Relaxed structures: Li2TaNbO6

In Li2TaNbO6, one Ta atom in 4 was replaced by Zr, Mo or Sn. All runs used one cell of 40 atoms, in which the atoms and the lattice relaxed.

Zr substituting for Ta in Li2TaNbO6 (R-3), 1 in 4, relaxed in PBE (VASP):
{"group": "R-3", "cell": {"a": 10.463, "c": 13.935}, "sites": [["Li", "6c", 0, 0, 0.2767], ["Li", "18f", 0.0041, 0.5039, 0.772], ["Nb", "3a", 0, 0, 0], ["Nb", "9e", 0, 0.5, 0], ["O", "18f", 0.0001, 0.8102, 0.7503], ["O", "18f", 0.0065, 0.6931, 0.2435], ["O", "18f", 0.019, 0.8489, 0.4116], ["O", "18f", 0.0276, 0.1677, 0.9177], ["Ta", "9d", 0, 0.5, 0.5], ["Zr", "3b", 0, 0, 0.5]]}

Mo substituting for Ta in Li2TaNbO6 (R-3), 1 in 4, spin-polarized, relaxed in PBE (VASP):
{"group": "R-3", "cell": {"a": 10.419, "c": 13.805}, "sites": [["Li", "6c", 0, 0, 0.2769], ["Li", "18f", 0.001, 0.5007, 0.2769], ["Mo", "3b", 0, 0, 0.5], ["Nb", "3a", 0, 0, 0], ["Nb", "9e", 0, 0.5, 0], ["O", "18f", 0.0021, 0.8113, 0.7479], ["O", "18f", 0.0037, 0.3118, 0.7466], ["O", "18f", 0.0233, 0.1687, 0.9187], ["O", "18f", 0.0251, 0.8624, 0.4162], ["Ta", "9d", 0, 0.5, 0.5]]}

Sn substituting for Ta in Li2TaNbO6 (R-3), 1 in 4, spin-polarized, relaxed in PBE (VASP):
{"group": "R-3", "cell": {"a": 10.433, "c": 13.96}, "sites": [["Li", "6c", 0, 0, 0.2831], ["Li", "18f", 0.0014, 0.5002, 0.7242], ["Nb", "3a", 0, 0, 0], ["Nb", "9e", 0, 0.5, 0], ["O", "18f", 0.0011, 0.3111, 0.7495], ["O", "18f", 0.003, 0.8111, 0.7483], ["O", "18f", 0.0189, 0.8523, 0.41], ["O", "18f", 0.026, 0.1693, 0.9195], ["Sn", "3b", 0, 0, 0.5], ["Ta", "9d", 0, 0.5, 0.5]]}
